Crystal record: Eu6Hf3Zr2S16 (I4/mmm)

The starting structure is that of Ba6Hf5S16 (I4/mmm), with Ba replaced by Eu, and the Hf on one of its sites replaced by Zr.

Method
VASP relaxed the atoms and the lattice in PBE+U, with PBE PAW potentials (S, Zr_sv, Eu, Hf_pv), a 520 eV cutoff, Gaussian smearing of 0.05 eV, U = 6 eV on Eu f and 5×5×5 k-points along the computed cell's own vectors. The spins are collinear and spin–orbit coupling is left out, so no moment has an orbital part. An atom's moment is the part within a sphere round it, so the atoms' moments needn't add up to the cell's. In a test, a search of spin orders like the one below ended with antiparallel spins for three in four known antiferromagnets, and with parallel ones for seven in eight ferromagnets.

Computing times, on virtual CPUs of a shared server
Method | k-points | Work | Runs | Total CPU time
PBE+U (VASP) | 5×5×5 | 1 cell of 27 atoms, relaxed | 6 | 65 h
A total includes any relaxation, mostly from another method's geometry, and further runs for band edges, spin states, other properties or references, whose cells and meshes can differ.

A machine-learned potential finds that the relaxed structure, once disturbed, distorts and gains about 32 meV per atom or more. The PBE+U formation energy is against the pure elements, each relaxed by the same method. It includes the fitted corrections of Wang et al. (2021) that the Materials Project uses: −0.503 eV for each S. In a test on known compounds, such values lay typically 0.05 eV per atom from measured enthalpies, and over 0.18 in one case of ten. It doesn't show whether the crystal is stable against other compounds.

Structure
The crystal is tetragonal (I4/mmm). Its 27-atom cell in extended XYZ format, in Å:
27
Lattice="0 -4.9732 0 -4.9732 0 0 2.4866 -2.4866 -27.2755" pbc="T T T"
S 0 -4.973 -12.565
S 0 -4.973 -2.474
S 0 -2.487 -17.369
S -2.487 -4.973 -4.912
S 0 -2.487 -4.912
S -2.487 -4.973 -9.906
S -2.487 -4.973 -17.369
S 0 -2.487 -9.906
S 0 -2.487 -22.364
S -2.487 -2.487 -19.828
S 0 -4.973 -7.447
S -2.487 -2.487 -14.71
S -2.487 -4.973 -22.364
S 0 -2.487 0
S -2.487 -2.487 -24.802
S -2.487 0 0
Zr 0 -4.973 -10.138
Zr -2.487 -2.487 -17.138
Eu 0 -4.973 -15.472
Eu -2.487 -2.487 -7.008
Eu 0 -4.973 -24.955
Eu 0 -4.973 -20.267
Eu -2.487 -2.487 -2.321
Eu -2.487 -2.487 -11.803
Hf 0 -4.973 -5.03
Hf 0 0 0
Hf -2.487 -2.487 -22.245

Spin moments in μB, in the same order of atoms:
PBE+U: −0.02 −0.01 −0.02 −0.02 −0.02 −0.02 −0.02 −0.02 −0.02 −0.01 −0.01 −0.02 −0.02 −0.02 −0.01 −0.02 0.01 0.01 6.73 6.74 6.74 6.74 6.74 6.73 0.00 0.00 0.00

Results
Property | Method and value
Net spin moment of the 27-atom cell | PBE+U gives 42.00 μB
Formation energy | PBE+U gives −1.991 eV/atom
Volume | PBE+U gives 24.98 Å³ per atom

In PBE+U the state given has parallel spins, and a gap at the computed k-points. Its spins started with sizes of 7 μB on Eu. The crystal was first relaxed from a start with parallel spins, and two other patterns of signs were then tried at that geometry. The first state is the one given. The nearest other had antiparallel spins that cancel, and lay within 1 meV per atom of Eu of it, above or below. So small a difference leaves the true order open. The relaxation kept the symmetry of the atoms and their starting spins. Any distortions of under 0.02 Å were then averaged out.